Relaxed structures: MgMnTi2O6

One point defect at a time was put into MgMnTi2O6: Mg vacancy; Ti-on-Mn antisite. The perfect cell has 40 atoms. Its lattice was held, and the atoms relaxed.

A neutral Mg vacancy in MgMnTi2O6 (R3), 40-atom cell, spin-polarized, relaxed in PBE (VASP):
39
Lattice="5.1266 2.9599 -4.7103 0 5.9197 4.7103 5.1266 -2.9599 4.7103" pbc="T T T"
Ti 5.129 2.958 -2.595
O 5.963 1.534 -1.372
O 3.479 2.949 -1.372
O 5.945 4.393 -1.372
Mn 7.559 1.534 -0.228
Mn 2.678 1.566 -0.229
Mn 5.148 5.777 -0.227
O 6.802 0.2 1.098
O 1.903 2.89 1.1
O 6.682 5.787 1.097
O 1.685 0.219 1.197
O 9.223 1.346 1.195
O 4.479 7.311 1.197
O 4.056 1.271 1.343
O 7.126 2.873 1.343
O 4.206 4.731 1.342
Ti 5.159 -0.022 2.015
Ti 2.533 4.424 2.016
Ti 7.696 4.475 2.016
Ti 2.59 1.444 2.675
Ti 7.71 1.518 2.676
Ti 5.086 5.913 2.676
O 5.811 -1.39 3.456
O 5.99 1.284 3.453
O 3.249 3.05 3.453
O 1.022 4.542 3.457
O 6.15 4.541 3.453
O 8.554 5.723 3.456
O 3.453 0.022 3.582
O 8.511 2.976 3.582
O 3.424 5.875 3.581
Mn 5.129 2.958 4.356
Mg 5.101 -0.049 5.005
Mg 7.748 4.438 5.005
Mg 2.539 4.487 5.005
O 4.285 1.634 5.932
O 6.698 2.89 5.933
O 4.404 4.351 5.932
Ti 5.129 2.958 7.372

A neutral Ti-on-Mn antisite in MgMnTi2O6 (R3), 40-atom cell, spin-polarized, relaxed in PBE (VASP):
{"group": "R3", "cell": {"a": 10.253, "c": 14.131}, "sites": [["Mg", "3a", 0, 0, 0.6441], ["Mg", "9b", 0.0045, 0.5021, 0.6455], ["Mn", "9b", 0.0009, 0.4995, 0.3579], ["O", "9b", 0.0077, 0.3247, 0.5774], ["O", "9b", 0.0095, 0.825, 0.5784], ["O", "9b", 0.01, 0.852, 0.2512], ["O", "9b", 0.0197, 0.6773, 0.0883], ["O", "9b", 0.0222, 0.177, 0.0871], ["O", "9b", 0.1595, 0.0141, 0.7525], ["O", "9b", 0.1635, 0.4885, 0.0839], ["O", "9b", 0.1747, 0.157, 0.9113], ["Ti", "3a", 0, 0, 0.1484], ["Ti", "3a", 0, 0, 0.35], ["Ti", "3a", 0, 0, 0.8541], ["Ti", "9b", 0.0004, 0.5007, 0.8549], ["Ti", "9b", 0.0009, 0.5016, 0.1462]]}
